Relaxed structures: Si3Ge7

One point defect at a time was put into Si3Ge7: Si vacancy (site 3 of 3); Ge-on-Si antisite (site 3 of 3); Si interstitial. The perfect cell has 40 atoms. Its lattice was held, and the atoms relaxed.

Si3Ge7 (R3m), relaxed in PBEsol (GPAW):
{"group": "R3m", "cell": {"a": 3.966, "c": 48.522}, "sites": [["Ge", "3a", 0, 0, 0.2003], ["Ge", "3a", 0, 0, 0.349], ["Ge", "3a", 0, 0, 0.3998], ["Ge", "3a", 0, 0, 0.5993], ["Ge", "3a", 0, 0, 0.7504], ["Ge", "3a", 0, 0, 0.8012], ["Ge", "3a", 0, 0, 0.9501], ["Si", "3a", 0, 0, 0.1506], ["Si", "3a", 0, 0, 0.5498], ["Si", "3a", 0, 0, 0.9996]]}

A neutral Si vacancy (site 3 of 3) in Si3Ge7 (R3m), 40-atom cell, relaxed in PBEsol (GPAW):
{"group": "R3m", "cell": {"a": 7.933, "c": 48.522}, "sites": [["Ge", "3a", 0, 0, 0.0497], ["Ge", "3a", 0, 0, 0.1945], ["Ge", "3a", 0, 0, 0.2464], ["Ge", "3a", 0, 0, 0.4348], ["Ge", "3a", 0, 0, 0.602], ["Ge", "3a", 0, 0, 0.6542], ["Ge", "3a", 0, 0, 0.7981], ["Ge", "9b", 0.0016, 0.5008, 0.1975], ["Ge", "9b", 0.0035, 0.5017, 0.2487], ["Ge", "9b", 0.0049, 0.5024, 0.3992], ["Ge", "9b", 0.0367, 0.5183, 0.0531], ["Ge", "9b", 0.1677, 0.3354, 0.9838], ["Ge", "9b", 0.1679, 0.3358, 0.9326], ["Ge", "9b", 0.1718, 0.3436, 0.1288], ["Si", "3a", 0, 0, 0.848], ["Si", "3a", 0, 0, 0.9999], ["Si", "9b", 0.008, 0.504, 0.0024], ["Si", "9b", 0.1676, 0.3352, 0.7819], ["Si", "9b", 0.1701, 0.3402, 0.1793]]}

A neutral Ge-on-Si antisite (site 3 of 3) in Si3Ge7 (R3m), 40-atom cell, relaxed in PBEsol (GPAW):
{"group": "R3m", "cell": {"a": 7.933, "c": 48.522}, "sites": [["Ge", "3a", 0, 0, 0.05], ["Ge", "3a", 0, 0, 0.1993], ["Ge", "3a", 0, 0, 0.2499], ["Ge", "3a", 0, 0, 0.3998], ["Ge", "3a", 0, 0, 0.4502], ["Ge", "3a", 0, 0, 0.6], ["Ge", "3a", 0, 0, 0.6507], ["Ge", "3a", 0, 0, 0.7997], ["Ge", "9b", 0.0002, 0.5001, 0.651], ["Ge", "9b", 0.0004, 0.5002, 0.6003], ["Ge", "9b", 0.0043, 0.5022, 0.8], ["Ge", "9b", 0.1667, 0.3335, 0.734], ["Ge", "9b", 0.1668, 0.3335, 0.5322], ["Ge", "9b", 0.1668, 0.3336, 0.5829], ["Ge", "9b", 0.1672, 0.3344, 0.3831], ["Si", "3a", 0, 0, 0.0005], ["Si", "3a", 0, 0, 0.8494], ["Si", "9b", 0.0008, 0.5004, 0.8496], ["Si", "9b", 0.1667, 0.3333, 0.7835], ["Si", "9b", 0.167, 0.3341, 0.3336]]}

A neutral Si interstitial in Si3Ge7 (R3m), 40-atom cell, spin-polarized, relaxed in PBEsol (GPAW):
41
Lattice="3.9663 6.8698 0 7.9326 0 0 3.9663 2.2899 -16.1739" pbc="T T T"
Si 7.97 9.138 -16.155
Si 7.973 2.356 -16.105
Si 5.985 5.704 -16.099
Si 9.879 5.657 -16.105
Si 11.985 6.82 -15.551
Ge 3.975 2.285 -13.764
Ge 7.983 2.271 -13.692
Ge 6.099 5.639 -13.699
Ge 9.957 5.691 -13.692
Ge 11.981 4.564 -12.912
Ge 9.922 8.011 -12.943
Ge 13.937 7.952 -12.912
Ge 8.023 4.528 -12.761
Si 9.928 8.008 -10.554
Si 11.925 4.558 -10.515
Si 13.914 8.003 -10.515
Si 7.971 4.558 -10.395
Ge 11.907 6.865 -9.796
Ge 5.964 3.406 -9.722
Ge 9.962 3.408 -9.693
Ge 7.965 6.872 -9.722
Si 11.868 6.888 -7.409
Si 5.949 3.42 -7.328
Si 9.945 3.418 -7.298
Si 7.946 6.878 -7.328
Ge 5.914 5.745 -6.69
Ge 7.941 2.28 -6.57
Ge 9.928 5.723 -6.57
Ge 3.985 2.279 -6.51
Ge 5.982 5.706 -4.265
Ge 7.96 2.23 -4.115
Ge 3.974 2.286 -4.061
Ge 9.982 5.731 -4.115
Ge 7.988 4.548 -3.415
Ge 2.007 1.09 -3.267
Ge 5.961 1.138 -3.255
Ge 4.026 4.586 -3.267
Ge 6.729 5.275 -1.447
Ge 6.015 1.107 -0.802
Ge 1.98 1.159 -0.785
Ge 3.953 4.575 -0.785
